Relaxed structures: In4BP4Sb

In In4BP4Sb at 3 GPa, every P atom was replaced by N or As. Each began in the structure of In4BP4Sb, and the atoms and the lattice relaxed at 3 GPa within its symmetry.

In4BP4Sb (R3m), at 3 GPa, relaxed in r2SCAN+SOC (our DFT code):
{"group": "R3m", "cell": {"a": 4.028, "c": 50.546}, "sites": [["B", "3a", 0, 0, 0.404], ["In", "3a", 0, 0, 0.1976], ["In", "3a", 0, 0, 0.5986], ["In", "3a", 0, 0, 0.7966], ["In", "3a", 0, 0, 0.9993], ["P", "3a", 0, 0, 0.1482], ["P", "3a", 0, 0, 0.5492], ["P", "3a", 0, 0, 0.7468], ["P", "3a", 0, 0, 0.9503], ["Sb", "3a", 0, 0, 0.3594]]}

In4BN4Sb (R3m), at 3 GPa, relaxed in r2SCAN (our DFT code):
{"group": "R3m", "cell": {"a": 3.273, "c": 51.96}, "sites": [["B", "3a", 0, 0, 0.581], ["In", "3a", 0, 0, 0.0227], ["In", "3a", 0, 0, 0.1969], ["In", "3a", 0, 0, 0.4144], ["In", "3a", 0, 0, 0.8056], ["N", "3a", 0, 0, 0.064], ["N", "3a", 0, 0, 0.2386], ["N", "3a", 0, 0, 0.4552], ["N", "3a", 0, 0, 0.8464], ["Sb", "3a", 0, 0, 0.6251]]}

In4BN4Sb (R3m), at 3 GPa, relaxed in PBEsol (our DFT code):
{"group": "R3m", "cell": {"a": 3.255, "c": 51.141}, "sites": [["B", "3a", 0, 0, 0.5821], ["In", "3a", 0, 0, 0.0206], ["In", "3a", 0, 0, 0.1977], ["In", "3a", 0, 0, 0.4133], ["In", "3a", 0, 0, 0.8054], ["N", "3a", 0, 0, 0.0625], ["N", "3a", 0, 0, 0.2401], ["N", "3a", 0, 0, 0.4546], ["N", "3a", 0, 0, 0.8468], ["Sb", "3a", 0, 0, 0.627]]}

In4BN4Sb (R3m), at 3 GPa, relaxed in optPBE-vdW (VASP):
{"group": "R3m", "cell": {"a": 3.317, "c": 52.252}, "sites": [["B", "3a", 0, 0, 0.5813], ["In", "3a", 0, 0, 0.0219], ["In", "3a", 0, 0, 0.1971], ["In", "3a", 0, 0, 0.414], ["In", "3a", 0, 0, 0.8055], ["N", "3a", 0, 0, 0.0637], ["N", "3a", 0, 0, 0.2391], ["N", "3a", 0, 0, 0.4551], ["N", "3a", 0, 0, 0.8466], ["Sb", "3a", 0, 0, 0.6256]]}

In4BN4Sb (R3m), at 3 GPa, relaxed in r2SCAN+SOC (our DFT code):
{"group": "R3m", "cell": {"a": 3.272, "c": 51.965}, "sites": [["B", "3a", 0, 0, 0.5809], ["In", "3a", 0, 0, 0.0228], ["In", "3a", 0, 0, 0.1969], ["In", "3a", 0, 0, 0.4144], ["In", "3a", 0, 0, 0.8056], ["N", "3a", 0, 0, 0.064], ["N", "3a", 0, 0, 0.2386], ["N", "3a", 0, 0, 0.4552], ["N", "3a", 0, 0, 0.8464], ["Sb", "3a", 0, 0, 0.625]]}

In4BN4Sb (R3m), at 3 GPa, relaxed in HSE06 (our DFT code):
{"group": "R3m", "cell": {"a": 3.265, "c": 51.633}, "sites": [["B", "3a", 0, 0, 0.581], ["In", "3a", 0, 0, 0.0225], ["In", "3a", 0, 0, 0.1969], ["In", "3a", 0, 0, 0.4142], ["In", "3a", 0, 0, 0.8056], ["N", "3a", 0, 0, 0.0639], ["N", "3a", 0, 0, 0.2388], ["N", "3a", 0, 0, 0.4552], ["N", "3a", 0, 0, 0.8465], ["Sb", "3a", 0, 0, 0.6253]]}

In4BAs4Sb (R3m), at 3 GPa, relaxed in r2SCAN (our DFT code):
{"group": "R3m", "cell": {"a": 4.149, "c": 51.678}, "sites": [["As", "3a", 0, 0, 0.1479], ["As", "3a", 0, 0, 0.5497], ["As", "3a", 0, 0, 0.7457], ["As", "3a", 0, 0, 0.9515], ["B", "3a", 0, 0, 0.4019], ["In", "3a", 0, 0, 0.0011], ["In", "3a", 0, 0, 0.1979], ["In", "3a", 0, 0, 0.5996], ["In", "3a", 0, 0, 0.7961], ["Sb", "3a", 0, 0, 0.3586]]}

In4BAs4Sb (R3m), at 3 GPa, relaxed in PBEsol (our DFT code):
{"group": "R3m", "cell": {"a": 4.116, "c": 51.593}, "sites": [["As", "3a", 0, 0, 0.1478], ["As", "3a", 0, 0, 0.5496], ["As", "3a", 0, 0, 0.7454], ["As", "3a", 0, 0, 0.9516], ["B", "3a", 0, 0, 0.4026], ["In", "3a", 0, 0, 0.0011], ["In", "3a", 0, 0, 0.1976], ["In", "3a", 0, 0, 0.5995], ["In", "3a", 0, 0, 0.7957], ["Sb", "3a", 0, 0, 0.3592]]}

In4BAs4Sb (R3m), at 3 GPa, relaxed in optPBE-vdW (VASP):
{"group": "R3m", "cell": {"a": 4.2, "c": 52.421}, "sites": [["As", "3a", 0, 0, 0.0484], ["As", "3a", 0, 0, 0.2546], ["As", "3a", 0, 0, 0.4504], ["As", "3a", 0, 0, 0.8523], ["B", "3a", 0, 0, 0.5976], ["In", "3a", 0, 0, 0.2042], ["In", "3a", 0, 0, 0.4004], ["In", "3a", 0, 0, 0.8023], ["In", "3a", 0, 0, 0.9988], ["Sb", "3a", 0, 0, 0.641]]}

In4BAs4Sb (R3m), at 3 GPa, relaxed in r2SCAN+SOC (our DFT code):
{"group": "R3m", "cell": {"a": 4.149, "c": 51.657}, "sites": [["As", "3a", 0, 0, 0.1479], ["As", "3a", 0, 0, 0.5497], ["As", "3a", 0, 0, 0.7457], ["As", "3a", 0, 0, 0.9515], ["B", "3a", 0, 0, 0.402], ["In", "3a", 0, 0, 0.0011], ["In", "3a", 0, 0, 0.1979], ["In", "3a", 0, 0, 0.5996], ["In", "3a", 0, 0, 0.7961], ["Sb", "3a", 0, 0, 0.3586]]}

In4BAs4Sb (R3m), at 3 GPa, relaxed in HSE06 (our DFT code):
{"group": "R3m", "cell": {"a": 4.144, "c": 51.657}, "sites": [["As", "3a", 0, 0, 0.1479], ["As", "3a", 0, 0, 0.5498], ["As", "3a", 0, 0, 0.7457], ["As", "3a", 0, 0, 0.9516], ["B", "3a", 0, 0, 0.4016], ["In", "3a", 0, 0, 0.0013], ["In", "3a", 0, 0, 0.1979], ["In", "3a", 0, 0, 0.5998], ["In", "3a", 0, 0, 0.7961], ["Sb", "3a", 0, 0, 0.3584]]}
